Relaxed structures: HfFe5B2

One point defect at a time was put into HfFe5B2: B vacancy; Fe vacancy (10-fold site). The perfect cell has 24 atoms. Its lattice was held, and the atoms relaxed.

HfFe5B2 (Immm), spin-polarized, relaxed in PBEsol:
{"group": "Immm", "cell": {"a": 3.147, "b": 6.448, "c": 8.319}, "sites": [["B", "4j", 0, 0.5, 0.2573], ["Fe", "2d", 0, 0.5, 0], ["Fe", "8l", 0, 0.1885, 0.3426], ["Hf", "2a", 0, 0, 0]]}

A neutral B vacancy in HfFe5B2 (Immm), 24-atom cell, spin-polarized, relaxed in PBEsol:
{"group": "Imm2", "cell": {"a": 6.448, "b": 9.44, "c": 8.319}, "sites": [["B", "2a", 0, 0, 0.2497], ["B", "4d", 0, 0.3302, 0.2417], ["B", "4d", 0, 0.3344, 0.7585], ["Fe", "2a", 0, 0, 0.5195], ["Fe", "4c", 0.1908, 0.5, 0.6575], ["Fe", "4c", 0.1966, 0.5, 0.3293], ["Fe", "4d", 0, 0.341, 0.4958], ["Fe", "8e", 0.1879, 0.1648, 0.3464], ["Fe", "8e", 0.1896, 0.1764, 0.6545], ["Hf", "2b", 0, 0.5, 0.0029], ["Hf", "4d", 0, 0.1667, 0.0007]]}

A neutral B vacancy in HfFe5B2 (Immm), 24-atom cell, spin-polarized, relaxed in r2SCAN:
{"group": "Imm2", "cell": {"a": 6.572, "b": 9.558, "c": 8.436}, "sites": [["B", "2a", 0, 0, 0.2432], ["B", "4d", 0, 0.3332, 0.7629], ["B", "4d", 0, 0.3343, 0.2389], ["Fe", "2a", 0, 0, 0.5087], ["Fe", "4c", 0.1882, 0.5, 0.6601], ["Fe", "4c", 0.1989, 0.5, 0.3343], ["Fe", "4d", 0, 0.3398, 0.4963], ["Fe", "8e", 0.1855, 0.1734, 0.6558], ["Fe", "8e", 0.1863, 0.1667, 0.3432], ["Hf", "2b", 0, 0.5, 0.0025], ["Hf", "4d", 0, 0.1684, 0.0038]]}

A neutral Fe vacancy (10-fold site) in HfFe5B2 (Immm), 24-atom cell, spin-polarized, relaxed in PBEsol:
{"group": "Immm", "cell": {"a": 6.448, "b": 8.319, "c": 9.44}, "sites": [["B", "4h", 0, 0.2452, 0.5], ["B", "8l", 0, 0.2427, 0.166], ["Fe", "4j", 0, 0.5, 0.1644], ["Fe", "8n", 0.1907, 0.3397, 0], ["Fe", "16o", 0.1846, 0.3452, 0.3341], ["Hf", "2a", 0, 0, 0], ["Hf", "4i", 0, 0, 0.3342]]}

A neutral Fe vacancy (10-fold site) in HfFe5B2 (Immm), 24-atom cell, spin-polarized, relaxed in r2SCAN (doubtful):
{"group": "Immm", "cell": {"a": 6.572, "b": 8.436, "c": 9.558}, "sites": [["B", "4h", 0, 0.2376, 0.5], ["B", "8l", 0, 0.2401, 0.1665], ["Fe", "4j", 0, 0.5, 0.1629], ["Fe", "8n", 0.1888, 0.3393, 0], ["Fe", "16o", 0.1841, 0.3462, 0.3354], ["Hf", "2a", 0, 0, 0], ["Hf", "4i", 0, 0, 0.3333]]}
